Relaxed structures: Cd7Se3Te4

In Cd7Se3Te4, one Te atom in 12 (site 2 of 4) was replaced by Cl or Bi. All runs used one cell of 42 atoms, in which the atoms and the lattice relaxed.

Cl substituting for Te (site 2 of 4) in Cd7Se3Te4 (R3m), 1 in 12, relaxed in r2SCAN:
42
Lattice="6.7741 -3.9111 -0.0007 6.7734 3.9098 -0.0003 -2.2599 1.3048 25.7155" pbc="T T T"
Cd 0.008 -0.005 0.173
Cd 4.506 -0.005 0.172
Cd 9.031 0.01 0.172
Se 4.521 -2.61 0.865
Se 2.258 1.31 0.866
Se 6.767 1.3 0.866
Cd 4.517 -2.608 3.537
Cd 2.258 1.306 3.537
Cd 6.771 1.302 3.537
Te 2.257 -1.303 4.563
Te 6.774 -1.305 4.568
Te 4.516 2.607 4.568
Cd 2.253 -1.301 7.4
Cd 6.773 -1.308 7.405
Cd 4.519 2.609 7.405
Te 4.515 -0.001 8.433
Te 9.032 0 8.433
Te 0.001 0 8.452
Cd 0 0 11.305
Cd 4.515 -0.001 11.279
Cd 9.032 0 11.279
Se 4.51 -2.604 12.045
Se 2.264 1.307 12.046
Se 6.774 1.296 12.045
Cd 4.486 -2.59 14.692
Cd 2.287 1.321 14.692
Cd 6.773 1.269 14.692
Se 2.221 -1.283 15.482
Se 6.774 -1.346 15.482
Se 4.552 2.628 15.482
Cd 2.255 -1.302 18.09
Cd 6.772 -1.301 18.09
Cd 4.513 2.607 18.09
Cl -0.002 0.001 19.121
Te 4.514 0 19.166
Te 9.03 0.001 19.165
Cd -0.002 0.001 22.001
Cd 4.514 0.001 21.998
Cd 9.03 0 21.998
Te 4.521 -2.61 22.985
Te 2.25 1.301 22.984
Te 6.772 1.311 22.984

Cl substituting for Te (site 2 of 4) in Cd7Se3Te4 (R3m), 1 in 12, relaxed in PBEsol:
42
Lattice="6.7091 -3.8735 0.0004 6.7098 3.8747 0.0002 -2.2353 1.2906 25.4271" pbc="T T T"
Cd 0.011 -0.006 0.163
Cd 4.463 -0.006 0.163
Cd 8.946 0.013 0.163
Se 4.479 -2.586 0.852
Se 2.237 1.3 0.852
Se 6.703 1.288 0.852
Cd 4.475 -2.583 3.501
Cd 2.237 1.294 3.501
Cd 6.708 1.29 3.501
Te 2.236 -1.291 4.515
Te 6.709 -1.292 4.521
Te 4.474 2.583 4.521
Cd 2.233 -1.289 7.322
Cd 6.71 -1.296 7.328
Cd 4.478 2.585 7.327
Te 4.472 0 8.343
Te 8.946 0.002 8.343
Te 0.001 -0.001 8.362
Cd 0.001 -0.001 11.189
Cd 4.473 0 11.162
Cd 8.947 0.001 11.162
Se 4.467 -2.579 11.907
Se 2.244 1.295 11.907
Se 6.71 1.284 11.907
Cd 4.441 -2.564 14.535
Cd 2.269 1.31 14.535
Cd 6.71 1.255 14.535
Se 2.199 -1.269 15.305
Se 6.709 -1.334 15.305
Se 4.511 2.605 15.305
Cd 2.239 -1.293 17.891
Cd 6.709 -1.291 17.892
Cd 4.474 2.583 17.891
Cl 0.001 -0.001 18.901
Te 4.473 0.001 18.953
Te 8.946 0 18.953
Cd 0.001 -0.001 21.73
Cd 4.474 0 21.752
Cd 8.947 0.001 21.753
Te 4.482 -2.588 22.724
Te 2.229 1.287 22.724
Te 6.71 1.301 22.724

Bi substituting for Te (site 2 of 4) in Cd7Se3Te4 (R3m), 1 in 12, spin-polarized, relaxed in r2SCAN:
42
Lattice="6.7477 -3.8958 -0.0006 6.7499 3.8996 -0.0003 -2.251 1.2996 25.933" pbc="T T T"
Cd -0.013 0.008 0.158
Cd 4.513 0.009 0.157
Cd 8.998 -0.014 0.156
Se 4.488 -2.591 0.934
Se 2.25 1.288 0.935
Se 6.759 1.307 0.935
Cd 4.495 -2.595 3.587
Cd 2.25 1.296 3.588
Cd 6.752 1.303 3.588
Te 2.249 -1.298 4.643
Te 6.748 -1.297 4.633
Te 4.499 2.6 4.633
Cd 2.251 -1.3 7.465
Cd 6.748 -1.295 7.456
Cd 4.498 2.599 7.456
Te -0.002 0.001 8.504
Te 4.5 0.002 8.512
Te 8.998 0.001 8.512
Cd -0.002 0.001 11.339
Cd 8.998 0.003 11.35
Cd 4.499 0.002 11.35
Se 4.5 -2.598 12.123
Se 2.246 1.299 12.121
Se 6.748 1.305 12.121
Cd 4.511 -2.604 14.786
Cd 2.234 1.296 14.783
Cd 6.745 1.317 14.783
Se 2.259 -1.304 15.548
Se 6.746 -1.279 15.554
Se 4.483 2.593 15.554
Cd 2.219 -1.281 18.198
Cd 6.757 -1.329 18.208
Cd 4.532 2.609 18.209
Te 4.495 -0.006 19.307
Te 9.002 0.01 19.307
Bi -0.003 0.002 19.415
Cd -0.001 0.001 22.244
Cd 4.497 0.002 22.158
Cd 8.997 0.005 22.158
Te 4.477 -2.585 23.253
Te 2.267 1.313 23.252
Te 6.746 1.279 23.252

Bi substituting for Te (site 2 of 4) in Cd7Se3Te4 (R3m), 1 in 12, spin-polarized, relaxed in PBEsol:
42
Lattice="6.6861 -3.8602 0.0001 6.6859 3.8598 0.0001 -2.2283 1.2865 25.679" pbc="T T T"
Cd 6.671 -3.852 0.154
Cd 4.472 0.008 0.155
Cd 8.915 -0.017 0.155
Se 4.446 -2.567 0.925
Se 2.229 1.273 0.924
Se 6.697 1.293 0.924
Cd 4.454 -2.572 3.554
Cd 2.228 1.282 3.554
Cd 6.689 1.289 3.554
Te 2.229 -1.287 4.6
Te 6.686 -1.287 4.589
Te 4.457 2.573 4.589
Cd 2.231 -1.288 7.392
Cd 6.686 -1.284 7.381
Cd 4.455 2.572 7.381
Te -0.002 0.001 8.418
Te 4.459 0.001 8.427
Te 8.915 -0.003 8.427
Cd -0.001 0.001 11.224
Cd 4.458 0 11.237
Cd 8.914 -0.001 11.237
Se 4.46 -2.575 12
Se 2.226 1.284 12
Se 6.686 1.29 12
Cd 4.47 -2.581 14.642
Cd 2.215 1.279 14.642
Cd 6.686 1.302 14.642
Se 2.243 -1.295 15.403
Se 6.686 -1.27 15.403
Se 4.443 2.565 15.402
Cd 2.205 -1.273 18.032
Cd 6.687 -1.316 18.032
Cd 4.482 2.587 18.032
Te 4.458 0 19.123
Te 8.915 -0.001 19.123
Bi 0.001 0 19.23
Cd 4.458 -0.001 21.938
Cd 8.915 -0.001 21.938
Cd 0.001 -0.001 22.034
Te 4.438 -2.562 23.024
Te 2.25 1.298 23.024
Te 6.687 1.262 23.024
